ZrIrAs (Imm2)

The starting structure is a calculated one from the Alexandria database (agm002071019).

Method
We optimised the atoms and lattice with plane-wave r2SCAN in VASP, keeping the symmetry. For comparison we relaxed it with PBEsol (VASP) and the machine-learned potential SevenNet-l3i5.

Computing times, on virtual CPUs of a shared AMD EPYC server
Method | k-points | One run
r2SCAN (VASP) | 11×11×11 | not given
r2SCAN (GPAW) | 11×11×11 | 3.7 min on 8 CPUs
PBEsol (VASP) | 11×11×11 | not given
r2SCAN+rVV10 (VASP) | 11×11×11 | not given
OFR2 (VASP) | 11×11×11 | not given
mBEEF (VASP) | 11×11×11 | not given
SevenNet-l3i5 | n/a | under 1 s on 1 CPU
One run is the wall time to compute the 6-atom cell from scratch, at fixed geometry with those k-points, plus any analysis of its bands, orbitals and charges, which differs between methods.

The density of states is a broadened average over interpolated bands, and can be 20% or more from the value at the Fermi level itself.

Properties
Property | Method and value
Formation energy (eV/atom) | r2SCAN gives −1.016, PBEsol gives −0.937, SevenNet-l3i5 gives −0.837
Volume per atom (Å³) | r2SCAN gives 17.41, PBEsol gives 17.02, SevenNet-l3i5 gives 17.81
Bulk modulus (GPa) | SevenNet-l3i5 gives 160
Density of states at E_F (states/eV per atom) | r2SCAN gives 0.34, PBEsol gives 0.40

It has no band gap in r2SCAN, and the states at the Fermi level are mainly Zr d and Ir d.

Stability
At 0 K, SevenNet-l3i5 finds no imaginary vibration in a supercell of 48 atoms.

Structure
The crystal is orthorhombic (Imm2). Its primitive cell in fractional coordinates:
a, b, c = 5.434, 5.434, 5.434 Å; α, β, γ = 135.18°, 100.41°, 96.31°
As 0.5604 0.3031 0.2573
As 0.0459 0.3031 0.7427
Zr 0.0001 0.0001 0
Zr 0.4273 0.9273 0.5
Ir 0.8346 0.6339 0.2007
Ir 0.4332 0.6339 0.7993